Computed properties of SrCaLi2P2 (P-3m1)

This crystal was modelled from SrCaAg2P2 (P-3m1) by replacing Ag by Li.

How was it computed?
r2SCAN: meta-GGA DFT (VASP), gave the structure
HSE06: hybrid DFT (VASP), at the r2SCAN geometry

Computing times, on virtual CPUs of a shared Intel Xeon server
Method | k-points | One run
r2SCAN (VASP) | 7×7×3 | not given
r2SCAN (GPAW) | 7×7×3 | 77 s on 2 CPUs
TPSS (Quantum ESPRESSO) | 7×7×3 | not given
TASK (VASP) | 7×7×3 | not given
HSE06 (VASP) | 4×4×2 | not given
M05-2X (VASP) | 4×4×2 | not given
One run is the wall time to compute the 6-atom cell from scratch, at fixed geometry with those k-points, plus any analysis of its bands, orbitals and charges, which differs between methods.

The formation energy's elemental references include orthorhombic P. A mobility here is the drift mobility that phonons alone allow, with no impurities, defects or alloy disorder; a Hall mobility can be 0.6 to 2 times that. It is from the Boltzmann equation at the r2SCAN geometry, with bands fitted to a separate HSE06 run and spin–orbit coupling added. The phonons and couplings are PBEsol's, as the program for them takes no meta-GGA. The phonons are adjusted to match the speeds of sound and zone-centre vibrations of r2SCAN (VASP), and PBEsol's permittivity is lowered by a rule tuned to measured ones. In tests with r2SCAN the mobility was 0.7 to 1.2 times the highest measured one for the purest crystals (Si, Ge, GaAs and InP). Across 33 crystals this ratio was typically 1.3, as it was with PBEsol, and between 0.8 and 5 in four cases out of five. A change of under about 10% can be numerical.

What does the calculation predict?
Property | r2SCAN | HSE06
Band gap (eV) | 1.56 | 1.89
Formation energy (eV/atom) | −1.171 | n/a
Volume per atom (Å³) | 20.60 | n/a
Electron mobility at 300 K (mean over directions), in cm²/(V s) | 48.1 | n/a

In r2SCAN the gap is indirect; the valence edge is mainly P p; the conduction edge is mainly Sr d and Ca d. M05-2X typically makes a semiconductor's gap 2.1 eV too wide. The hybrid M05-2X in the program VASP disagrees on the band gap, giving 3.96 eV. Local-orbital PBEsol in the program SIESTA disagrees on the band gap, giving 0.89 eV.

What is known of its stability?
At 0 K, r2SCAN finds no imaginary vibration at the zone centre, though the machine-learned potential PET-OMAD-S finds it unstable, with imaginary vibration in a supercell of 24 atoms (down to 33i cm⁻¹).

Where are the atoms?
data_SrCaLi2P2
_symmetry_space_group_name_H-M 'P-3m1'
_symmetry_Int_Tables_number 164
_cell_length_a 4.317
_cell_length_b 4.317
_cell_length_c 7.658
_cell_angle_alpha 90
_cell_angle_beta 90
_cell_angle_gamma 120
loop_
_atom_site_label
_atom_site_fract_x
_atom_site_fract_y
_atom_site_fract_z
P1 0.6667 0.3333 0.2672
Ca1 0 0 0.5
Sr1 0 0 0
Li1 0.3333 0.6667 0.2869